Relaxed structures: Ba2V2O7

The amount of Y in Ba2V2O7 was varied, by putting it in place of one Ba atom in cells of 33 and 22 atoms. In each cell the atoms and the lattice relaxed.

Ba2V2O7 (C2/m), relaxed in r2SCAN+D3(BJ)-ATM:
{"group": "C2/m", "cell": {"a": 8.003, "b": 10.032, "c": 5.028, "beta": 99.55}, "sites": [["Ba", "4g", 0, 0.2925, 0], ["O", "2c", 0, 0, 0.5], ["O", "4i", 0.1472, 0.5, 0.2754], ["O", "8j", 0.2452, 0.138, 0.2558], ["V", "4i", 0.2151, 0, 0.4339]]}

Ba2V2O7 (C2/m), relaxed in HISS:
{"group": "C2/m", "cell": {"a": 7.924, "b": 10.182, "c": 5.068, "beta": 100.23}, "sites": [["Ba", "4g", 0, 0.2994, 0], ["O", "2c", 0, 0, 0.5], ["O", "4i", 0.1462, 0.5, 0.2944], ["O", "8j", 0.2375, 0.1343, 0.2467], ["V", "4i", 0.2116, 0, 0.4232]]}

Y substituting for Ba in Ba2V2O7 (C2/m), 16.7% Y, spin-polarized, relaxed in r2SCAN:
{"group": "C2", "cell": {"a": 13.726, "b": 9.84, "c": 8.577, "beta": 99.11}, "sites": [["Ba", "2a", 0, 0.6255, 0], ["Ba", "4c", 0.1613, 0.1211, 0.6837], ["Ba", "4c", 0.1646, 0.5396, 0.6516], ["O", "2b", 0, 0.8104, 0.5], ["O", "4c", 0.0021, 0.4606, 0.7557], ["O", "4c", 0.0192, 0.1817, 0.1962], ["O", "4c", 0.0376, 0.8541, 0.1812], ["O", "4c", 0.1201, 0.3127, 0.4653], ["O", "4c", 0.1514, 0.9827, 0.9438], ["O", "4c", 0.1591, 0.6858, 0.3852], ["O", "4c", 0.1644, 0.964, 0.4347], ["O", "4c", 0.1691, 0.7005, 0.9064], ["O", "4c", 0.1802, 0.3747, 0.1716], ["O", "4c", 0.2107, 0.3373, 0.8515], ["V", "4c", 0.0781, 0.3294, 0.2711], ["V", "4c", 0.0925, 0.8301, 0.3724], ["V", "4c", 0.2318, 0.845, 0.9606], ["Y", "2a", 0, 0.0254, 0]]}

Y substituting for Ba in Ba2V2O7 (C2/m), 16.7% Y, spin-polarized, relaxed in PBEsol:
{"group": "C2", "cell": {"a": 13.711, "b": 9.826, "c": 8.479, "beta": 98.88}, "sites": [["Ba", "2a", 0, 0.6288, 0], ["Ba", "4c", 0.1623, 0.1233, 0.6818], ["Ba", "4c", 0.1635, 0.5372, 0.652], ["O", "2b", 0, 0.8186, 0.5], ["O", "4c", 0.0029, 0.461, 0.7602], ["O", "4c", 0.0166, 0.1806, 0.1969], ["O", "4c", 0.0402, 0.8537, 0.1792], ["O", "4c", 0.1168, 0.3145, 0.4674], ["O", "4c", 0.1502, 0.9811, 0.9381], ["O", "4c", 0.1601, 0.6867, 0.3916], ["O", "4c", 0.1671, 0.9668, 0.4347], ["O", "4c", 0.1681, 0.6983, 0.9054], ["O", "4c", 0.1799, 0.37, 0.172], ["O", "4c", 0.2131, 0.3367, 0.8507], ["V", "4c", 0.0762, 0.3283, 0.2702], ["V", "4c", 0.0942, 0.8326, 0.374], ["V", "4c", 0.2305, 0.8437, 0.9586], ["Y", "2a", 0, 0.024, 0]]}

Y substituting for Ba in Ba2V2O7 (C2/m), 16.7% Y, spin-polarized, relaxed in r2SCAN+D3(BJ)-ATM:
{"group": "C2", "cell": {"a": 13.652, "b": 9.755, "c": 8.586, "beta": 99.21}, "sites": [["Ba", "2a", 0, 0.6228, 0], ["Ba", "4c", 0.1602, 0.1189, 0.6843], ["Ba", "4c", 0.1656, 0.5422, 0.6515], ["O", "2b", 0, 0.8044, 0.5], ["O", "4c", 0.0019, 0.4627, 0.7516], ["O", "4c", 0.0196, 0.182, 0.1975], ["O", "4c", 0.0356, 0.8533, 0.1809], ["O", "4c", 0.1223, 0.3127, 0.4668], ["O", "4c", 0.1524, 0.9846, 0.9478], ["O", "4c", 0.1598, 0.684, 0.3815], ["O", "4c", 0.163, 0.9636, 0.4339], ["O", "4c", 0.1695, 0.7001, 0.9082], ["O", "4c", 0.1802, 0.3769, 0.1716], ["O", "4c", 0.2083, 0.3375, 0.8503], ["V", "4c", 0.0788, 0.3307, 0.2734], ["V", "4c", 0.0916, 0.8281, 0.3709], ["V", "4c", 0.2329, 0.8455, 0.9626], ["Y", "2a", 0, 0.0271, 0]]}

Y substituting for Ba in Ba2V2O7 (C2/m), 25% Y, spin-polarized, relaxed in r2SCAN:
22
Lattice="3.0007 -5.011 4.6889 3.0007 5.011 4.6889 -7.885 0 0.0477" pbc="T T T"
O -3.107 -0.16 1.359
V -6.503 -0.075 1.955
O -0.38 -0.477 2.112
V -2.03 0.001 2.686
O 2.156 0.202 3.37
O -2.048 1.604 3.358
O 0.926 3.513 3.536
O 1.422 -3.745 3.773
O -2.479 -1.106 3.85
Ba -0.942 -3.008 4.713
Ba 3.001 -1.896 4.689
Ba 3.001 2.279 4.689
Y -0.942 3.112 4.713
O 0.595 -1.106 5.576
O -3.305 -3.745 5.652
O -2.81 3.513 5.89
O -4.039 0.202 6.055
O 0.164 1.604 6.068
V 0.147 0.001 6.74
O -1.504 -0.477 7.313
V 4.62 -0.075 7.471
O 1.224 -0.16 8.067

Y substituting for Ba in Ba2V2O7 (C2/m), 25% Y, spin-polarized, relaxed in PBEsol:
22
Lattice="2.9677 -4.9424 4.734 2.9677 4.9424 4.734 -7.8119 0 0.057" pbc="T T T"
O -3.096 -0.131 1.359
V -6.436 -0.078 1.992
O -0.383 -0.422 2.137
V -2.044 0.01 2.711
O 2.135 0.154 3.417
O -2.081 1.58 3.454
O 0.93 3.462 3.601
O 1.359 -3.649 3.742
O -2.505 -1.141 3.837
Ba 2.968 -1.909 4.734
Ba 2.968 2.207 4.734
Ba -0.938 -2.941 4.762
Y -0.938 3.074 4.762
O 0.629 -1.141 5.688
O -3.235 -3.649 5.783
O -2.807 3.462 5.924
O -4.012 0.154 6.108
O 0.204 1.58 6.071
V 0.167 0.01 6.814
O -1.494 -0.422 7.388
V 4.56 -0.078 7.533
O 1.219 -0.131 8.166

Y substituting for Ba in Ba2V2O7 (C2/m), 25% Y, spin-polarized, relaxed in r2SCAN+D3(BJ)-ATM:
22
Lattice="3.0026 -5.0103 4.6394 3.0026 5.0103 4.6394 -7.8794 0 0.0405" pbc="T T T"
O -3.115 -0.173 1.344
V -6.501 -0.074 1.927
O -0.381 -0.49 2.084
V -2.027 0 2.657
O 2.151 0.227 3.343
O -2.047 1.611 3.305
O 0.923 3.5 3.474
O 1.433 -3.759 3.766
O -2.468 -1.095 3.834
Ba 3.003 -1.884 4.639
Ba 3.003 2.298 4.639
Ba -0.937 -3.012 4.66
Y -0.937 3.103 4.66
O 0.594 -1.095 5.485
O -3.307 -3.759 5.554
O -2.797 3.5 5.846
O -4.025 0.227 5.976
O 0.173 1.611 6.014
V 0.152 0 6.662
O -1.493 -0.49 7.235
V 4.627 -0.074 7.393
O 1.241 -0.173 7.976
